Relaxed structures: KReO4

One point defect at a time was put into KReO4: K vacancy; Re vacancy; O interstitial. The perfect cell has 24 atoms. Its lattice was held, and the atoms relaxed.

KReO4 (I41/a), relaxed in r2SCAN:
{"group": "I4_1/a", "origin": 2, "cell": {"a": 5.697, "c": 12.507}, "sites": [["K", "4b", 0, 0.25, 0.625], ["O", "16f", 0.1242, 0.0333, 0.2038], ["Re", "4a", 0, 0.25, 0.125]]}

KReO4 (I41/a), relaxed in PBEsol:
{"group": "I4_1/a", "origin": 2, "cell": {"a": 5.707, "c": 12.489}, "sites": [["K", "4a", 0, 0.25, 0.125], ["O", "16f", 0.1244, 0.0332, 0.7041], ["Re", "4b", 0, 0.25, 0.625]]}

A neutral K vacancy in KReO4 (I41/a), 24-atom cell, spin-polarized, relaxed in r2SCAN:
23
Lattice="-2.8486 -2.8486 -6.2534 2.8486 2.8486 -6.2534 5.6971 -5.6971 0" pbc="T T T"
O 4.024 -3.585 -11.618
O 1.673 -2.112 -11.618
O 3.55 -4.381 -8.53
O 2.147 -1.316 -8.53
O 0.768 -4.477 -7.366
O 6.408 -4.494 -7.395
O -0.711 -1.203 -7.395
O 4.93 -1.22 -7.366
K 2.849 -2.849 -6.351
Re 0 0 -6.384
O 4.462 -4.968 -5.405
O 1.235 -0.729 -5.405
O 1.287 -3.635 -4.223
O 4.41 -2.062 -4.223
O 6.789 -3.604 -4.144
O -1.092 -2.093 -4.144
K 2.912 -5.772 -3.264
K 2.785 0.075 -3.264
Re 0.08 -2.928 -3.201
Re 5.617 -2.769 -3.201
O 4.84 -3.925 -2.157
O 0.857 -1.772 -2.157
Re 2.849 -2.849 -0.124

A neutral K vacancy in KReO4 (I41/a), 24-atom cell, spin-polarized, relaxed in PBEsol:
23
Lattice="-2.8535 -2.8535 -6.2445 2.8535 2.8535 -6.2445 5.7069 -5.7069 0" pbc="T T T"
O 4.048 -3.573 -11.567
O 1.659 -2.134 -11.567
O 3.555 -4.414 -8.51
O 2.152 -1.293 -8.51
O 6.424 -4.505 -7.392
O -0.717 -1.202 -7.392
O 0.746 -4.472 -7.325
O 4.961 -1.235 -7.325
K 2.853 -2.853 -6.356
Re 0 0 -6.377
O 4.472 -4.97 -5.395
O 1.235 -0.737 -5.395
O 1.288 -3.64 -4.235
O 6.802 -3.624 -4.162
O -1.095 -2.083 -4.162
O 4.419 -2.067 -4.235
K 2.922 -5.775 -3.248
Re 0.082 -2.917 -3.211
Re 5.625 -2.79 -3.211
K 2.785 0.069 -3.248
O 4.84 -3.947 -2.182
O 0.867 -1.76 -2.182
Re 2.853 -2.853 -0.097

A neutral Re vacancy in KReO4 (I41/a), 24-atom cell, spin-polarized, relaxed in r2SCAN:
23
Lattice="-2.8486 -2.8486 -6.2534 2.8486 2.8486 -6.2534 5.6971 -5.6971 0" pbc="T T T"
O 4.054 -3.549 -11.668
O 1.613 -2.143 -11.668
O 3.469 -4.315 -8.633
O 2.198 -1.377 -8.633
O 0.682 -4.452 -7.4
O 4.985 -1.241 -7.4
O 4.495 -6.144 -6.532
K 2.834 -2.846 -6.456
O 1.173 0.452 -6.532
K 8.531 -2.846 -6.263
O 4.073 -5.251 -5.747
O 1.594 -0.441 -5.747
O 1.194 -3.367 -4.323
O 4.473 -2.325 -4.323
O 7.034 -3.563 -4.085
O -1.367 -2.13 -4.085
K 2.787 -5.624 -3.322
K 2.88 -0.069 -3.322
Re -0.052 -2.851 -3.233
Re 5.719 -2.841 -3.233
O 5.053 -4.039 -2.169
O 0.614 -1.653 -2.169
Re 2.834 -2.846 -0.162

A neutral Re vacancy in KReO4 (I41/a), 24-atom cell, spin-polarized, relaxed in PBEsol:
23
Lattice="-2.8535 -2.8535 -6.2445 2.8535 2.8535 -6.2445 5.7069 -5.7069 0" pbc="T T T"
O 4.059 -3.558 -11.667
O 1.618 -2.144 -11.667
O 3.481 -4.325 -8.614
O 2.196 -1.377 -8.614
O 0.687 -4.458 -7.414
O 4.99 -1.244 -7.414
O 4.504 -6.138 -6.492
O 1.173 0.436 -6.492
K 2.838 -2.851 -6.45
K 8.545 -2.851 -6.248
O 4.048 -5.245 -5.723
O 1.629 -0.457 -5.723
O 1.19 -3.369 -4.322
O 4.487 -2.333 -4.322
O 7.05 -3.577 -4.077
O -1.373 -2.125 -4.077
K 2.765 -5.636 -3.334
K 2.912 -0.066 -3.334
Re -0.054 -2.851 -3.224
Re 5.731 -2.851 -3.224
O 5.061 -4.048 -2.156
O 0.616 -1.654 -2.156
Re 2.838 -2.851 -0.184

A neutral O interstitial in KReO4 (I41/a), 24-atom cell, relaxed in r2SCAN:
25
Lattice="-2.8486 -2.8486 -6.2534 2.8486 2.8486 -6.2534 5.6971 -5.6971 0" pbc="T T T"
O 4.226 -3.584 -11.687
O 2.107 -2.188 -10.932
O 3.562 -4.449 -8.55
O 2.247 -1.142 -8.387
O -0.702 -1.226 -7.409
O 0.64 -4.515 -7.272
O 6.425 -4.46 -7.333
O 5.151 -1.364 -7.288
K 2.871 -2.86 -6.358
Re 0.006 -0.019 -6.387
Re 5.719 -0.079 -6.289
O 3.938 0.497 -5.757
O 4.465 -5.013 -5.403
O 1.206 -0.757 -5.388
O 4.576 -2.131 -4.353
O -1.188 -2.227 -4.283
O 7.029 -3.564 -4.239
O 1.405 -3.498 -4.093
Re 5.76 -2.845 -3.31
K 2.92 -5.741 -3.25
Re 0.056 -2.827 -3.234
K 2.813 -0.048 -3.227
O 5 -4.06 -2.347
O 0.662 -1.492 -2.319
K 5.685 -5.634 -0.185

A neutral O interstitial in KReO4 (I41/a), 24-atom cell, relaxed in PBEsol:
25
Lattice="-2.8535 -2.8535 -6.2445 2.8535 2.8535 -6.2445 5.7069 -5.7069 0" pbc="T T T"
O 4.229 -3.598 -11.648
O 2.111 -2.194 -10.883
O 3.571 -4.459 -8.541
O 2.254 -1.15 -8.372
O -0.705 -1.234 -7.407
O 6.432 -4.469 -7.337
O 5.148 -1.358 -7.267
O 0.65 -4.529 -7.245
K 2.88 -2.87 -6.353
Re 0.009 -0.022 -6.386
Re 5.723 -0.077 -6.258
O 3.958 0.539 -5.728
O 4.477 -5.027 -5.394
O 1.219 -0.759 -5.39
O 4.588 -2.126 -4.366
O -1.187 -2.235 -4.289
O 7.042 -3.575 -4.244
O 1.417 -3.506 -4.094
Re 5.77 -2.848 -3.317
K 2.927 -5.745 -3.245
Re 0.057 -2.841 -3.236
K 2.795 -0.058 -3.221
O 5.001 -4.064 -2.353
O 0.659 -1.5 -2.315
K 5.685 -5.635 -0.192
